Relaxed structures: Cs2NaLi3As2

One point defect at a time was put into Cs2NaLi3As2: Li vacancy (next to 3 As, 1 Li and 2 Na); Na-on-As antisite (next to 4 Li and 2 Na). The perfect cell has 32 atoms. Its lattice was held, and the atoms relaxed.

Cs2NaLi3As2 (Pm), relaxed in vdW-DF3-opt1 (Quantum ESPRESSO):
{"group": "Pm", "cell": {"a": 6.765, "b": 4.604, "c": 7.093, "beta": 91.03}, "sites": [["As", "1a", 0.2378, 0, 0.5044], ["As", "1b", 0.5255, 0.5, 0.9834], ["Cs", "1a", 0.9998, 0, 0.998], ["Cs", "1b", 0.8076, 0.5, 0.5278], ["Li", "1a", 0.4636, 0, 0.8113], ["Li", "1b", 0.2995, 0.5, 0.3036], ["Li", "1b", 0.3138, 0.5, 0.6791], ["Na", "1a", 0.5225, 0, 0.2128]]}

A neutral Li vacancy (next to 3 As, 1 Li and 2 Na) in Cs2NaLi3As2 (Pm), 32-atom cell, relaxed in r2SCAN (our DFT code):
31
Lattice="-6.8083 0 -7.205 6.9346 0 -7.2601 -6.8714 -9.27 0.0276" pbc="T T T"
Na -3.593 -5.041 -12.919
Cs -7.889 -6.952 -10.838
Cs -1.292 -2.464 -10.709
As 1.702 -0.187 -10.666
As -5.169 -4.448 -10.639
Li -4.59 -6.952 -9.715
Li 2.231 -2.428 -9.452
Li -4.641 -2.207 -9.425
Li -10.341 -9.249 -8.623
Li -3.695 -4.607 -8.571
Li 3.176 -0.028 -8.599
As -9.698 -6.952 -7.568
As -3.203 -6.952 -7.395
As 3.603 -2.423 -7.259
Cs -6.859 -4.581 -7.174
Cs 0.062 -4.647 -7.245
As -3.268 -2.212 -7.232
Cs 0.012 -0.054 -7.201
Na 3.589 -0.01 -5.751
Na -10.528 -8.864 -5.659
Na -3.282 -4.625 -5.723
Li -4.714 -6.952 -4.997
Li 2.177 -2.364 -4.939
Li -4.695 -2.271 -4.911
As -5.102 -9.231 -3.526
Cs -8.097 -6.952 -3.469
As -5.102 -4.674 -3.526
Cs -1.355 -2.171 -3.477
Li -4.512 -6.952 -2.317
Li -3.533 -4.656 -1.419
Cs -6.873 -9.258 0.015

A neutral Li vacancy (next to 3 As, 1 Li and 2 Na) in Cs2NaLi3As2 (Pm), 32-atom cell, relaxed in PBEsol (our DFT code):
31
Lattice="-6.7356 0 -7.0926 6.8406 0 -7.128 -6.7881 -9.2188 0.0177" pbc="T T T"
Na -3.549 -5.033 -12.684
Cs -7.802 -6.914 -10.677
As -5.183 -4.422 -10.462
Cs -1.3 -2.459 -10.536
As 1.605 -0.188 -10.48
Li -4.564 -6.914 -9.562
Li 2.162 -2.415 -9.277
Li -4.626 -2.194 -9.26
Li -10.2 -9.201 -8.512
Li 3.144 -0.035 -8.455
Li -3.644 -4.574 -8.438
As -9.533 -6.914 -7.475
As -3.141 -6.914 -7.286
Cs -6.78 -4.558 -7.059
Cs 0.061 -4.612 -7.125
As 3.593 -2.413 -7.135
As -3.195 -2.196 -7.117
Cs 0.008 -0.052 -7.076
Na -10.389 -8.796 -5.556
Na -3.213 -4.601 -5.595
Na 3.575 -0.008 -5.613
Li -4.692 -6.914 -4.95
Li -4.668 -2.26 -4.853
Li 2.12 -2.349 -4.87
As -5.105 -9.178 -3.468
As -5.105 -4.65 -3.468
Cs -7.993 -6.914 -3.401
Cs -1.352 -2.15 -3.426
Li -4.48 -6.914 -2.278
Li -3.465 -4.628 -1.419
Cs -6.78 -9.216 0.003

A neutral Li vacancy (next to 3 As, 1 Li and 2 Na) in Cs2NaLi3As2 (Pm), 32-atom cell, relaxed in vdW-DF3-opt1 (Quantum ESPRESSO):
31
Lattice="-6.684 0 -7.0477 6.8455 0 -7.137 -6.7648 -9.2081 0.0447" pbc="T T T"
Na -3.478 -5.015 -12.633
Cs -7.751 -6.906 -10.619
Cs -1.261 -2.474 -10.507
As 1.633 -0.187 -10.472
As -5.131 -4.417 -10.428
Li -4.518 -6.906 -9.533
Li 2.186 -2.413 -9.263
Li -4.579 -2.191 -9.219
Li -10.124 -9.191 -8.443
Li -3.599 -4.571 -8.394
Li 3.166 -0.033 -8.439
As -9.47 -6.906 -7.398
As -3.104 -6.906 -7.25
Cs 0.088 -9.179 -7.103
Cs 0.088 -4.633 -7.103
As 3.618 -2.406 -7.122
As -3.147 -2.198 -7.077
Cs 0.041 -0.069 -7.055
Cs -6.724 -4.535 -7.01
Na -3.152 -4.598 -5.552
Na 3.613 -0.006 -5.596
Na -10.324 -8.797 -5.496
Li -4.662 -6.906 -4.935
Li 2.123 -2.338 -4.874
Li -4.642 -2.267 -4.829
As -5.068 -9.166 -3.45
As -5.068 -4.646 -3.45
Cs -7.969 -6.906 -3.387
Cs -1.342 -2.13 -3.414
Li -4.461 -6.906 -2.256
Li -3.44 -4.621 -1.395

A neutral Na-on-As antisite (next to 4 Li and 2 Na) in Cs2NaLi3As2 (Pm), 32-atom cell, spin-polarized, relaxed in r2SCAN (our DFT code):
32
Lattice="-6.8083 0 -7.205 6.9346 0 -7.2601 -6.8714 -9.27 0.0276" pbc="T T T"
Na -3.303 -4.63 -12.931
Li -5.01 -6.952 -12.475
As -5.145 -4.567 -10.788
As 1.726 -0.068 -10.815
Cs -1.276 -2.302 -10.685
Cs -8.025 -6.952 -10.306
Li -4.544 -6.952 -9.808
Li 2.204 -2.381 -9.545
Li -4.667 -2.254 -9.517
Li -3.63 -4.464 -8.784
Li 3.241 -0.171 -8.811
Li -10.489 -9.234 -8.544
Na -2.156 -6.952 -7.528
As -10.118 -6.952 -7.256
As -3.299 -2.369 -7.3
As 3.572 -2.266 -7.327
Cs 0.04 -0.052 -7.252
Cs -6.832 -4.583 -7.224
Cs 0.141 -4.138 -7.181
Cs -6.731 -0.497 -7.154
Na -3.371 -9.152 -5.711
Na -3.371 -4.753 -5.711
Na -3.366 -0.005 -5.698
Li -4.717 -2.387 -4.901
Li 2.154 -2.248 -4.929
Li -4.744 -6.952 -4.511
Cs -8.033 -6.952 -4.015
As -5.168 -4.619 -3.478
Cs -1.339 -2.333 -3.452
As 1.704 -0.016 -3.506
Li -5.015 -6.952 -1.948
Li -3.68 -4.671 -1.339

A neutral Na-on-As antisite (next to 4 Li and 2 Na) in Cs2NaLi3As2 (Pm), 32-atom cell, spin-polarized, relaxed in PBEsol (our DFT code) (doubtful):
32
Lattice="-6.7356 0 -7.0926 6.8406 0 -7.128 -6.7881 -9.2188 0.0177" pbc="T T T"
Na -3.221 -4.613 -12.678
Li -4.953 -6.914 -12.269
As -5.146 -4.566 -10.61
As 1.642 -0.043 -10.628
Cs -1.279 -2.279 -10.483
Cs -7.959 -6.914 -10.152
Li -4.534 -6.914 -9.639
Li 2.129 -2.375 -9.388
Li -4.659 -2.234 -9.37
Li -3.564 -4.412 -8.657
Li 3.224 -0.197 -8.675
Li -10.354 -9.171 -8.445
Na -2.196 -6.914 -7.428
As -10 -6.914 -7.163
As -3.258 -2.33 -7.197
As 3.53 -2.279 -7.215
Cs -6.743 -4.549 -7.101
Cs 0.045 -0.06 -7.119
Cs 0.163 -4.113 -7.046
Cs -6.625 -0.497 -7.028
Na -3.261 -9.153 -5.57
Na -3.261 -4.676 -5.57
Na -10.061 -9.215 -5.55
Li -4.692 -2.359 -4.854
Li 2.096 -2.251 -4.871
Li -4.692 -6.914 -4.475
Cs -7.95 -6.914 -3.921
As 1.609 0 -3.464
As -5.179 -4.61 -3.446
Cs -1.331 -2.331 -3.373
Li -5.004 -6.914 -1.924
Li -3.618 -4.657 -1.353
